Computed properties of HgBe7S6Se2 (P3m1)

This crystal was modelled from HgZn7S6Se2 (P3m1; itself made from ZnS by substitution) by replacing Zn by Be.

How was it computed?
The geometry is from r2SCAN (VASP, 450 eV cutoff) under symmetry constraints. Single-point runs followed with the hybrid HSE06 (VASP). Values from PBEsol (GPAW) follow a separate relaxation.

Computing times, on virtual CPUs of a shared AMD EPYC server
Method | k-points | One run
r2SCAN (VASP) | 8×8×1 | not given
PBEsol (GPAW) | 8×8×1 | 2.2 min on 2 CPUs
r2SCAN-L (VASP) | 8×8×1 | not given
SOGGA11-X (VASP) | 5×5×1 | not given
HSE06 (VASP) | 5×5×1 | not given
One run is the wall time to compute the 16-atom cell from scratch, at fixed geometry with those k-points, plus any analysis of its bands, orbitals and charges, which differs between methods.

Spin-orbit coupling is left out of the properties listed below, though the crystal holds Hg. The formation energy's elemental references include the S8 molecule. Optical values are for the mean permittivity over polarisations, from direct transitions, broadened by 0.1 eV or more, and lack excitons, local fields and phonons. They have a k-mesh of their own (12×12×2), which can leave them a few per cent off. For HSE06 they come from the transitions of r2SCAN, all moved by the difference between the direct gaps, which can jump by a few tenths of an eV where that gap changes its k-point or its bands. The onset of absorption is not the band gap. In tests on known crystals, it was typically 23% too low in PBEsol and 8% too low in r2SCAN, but 9% too high with the hybrid HSE06.

Where are the atoms?
The crystal is trigonal (P3m1). Its primitive cell in extended XYZ format, in Å:
16
Lattice="3.5633 0 0 -1.7817 3.0859 0 0 0 23.7924" pbc="T T T"
S 1.782 1.029 23.072
S 0 2.057 4.836
S 1.782 1.029 7.593
S 0 2.057 11.506
S 1.782 1.029 17.272
S 0 0 2.057
Be 0 2.057 17.948
Be 0 2.057 2.74
Be 0 0 23.754
Be 1.782 1.029 20.984
Be 1.782 1.029 5.508
Be 0 0 12.152
Be 1.782 1.029 15.182
Se 0 0 14.381
Se 0 2.057 20.18
Hg 0 2.057 9.027

What does the calculation predict?
Method | Band gap (eV) | Formation energy (eV/atom) | Volume per atom (Å³) | Onset of strong absorption (10 per μm), in eV
r2SCAN | 1.46 | −0.959 | 16.35 | 4.05
HSE06 | 2.09 | n/a | n/a | 4.54
PBEsol | 1.18 | −0.861 | 16.10 | 3.67

In r2SCAN the gap is direct; the valence edge is mainly S p; the conduction edge is mainly S p and Hg s. SOGGA11-X typically makes a semiconductor's gap 1.6 eV too wide. The hybrid SOGGA11-X in the program VASP disagrees on the band gap, giving 3.94 eV.

What is known of its stability?
At 0 K, the machine-learned potential PET-OMat-S finds a vibration that is very soft or unstable.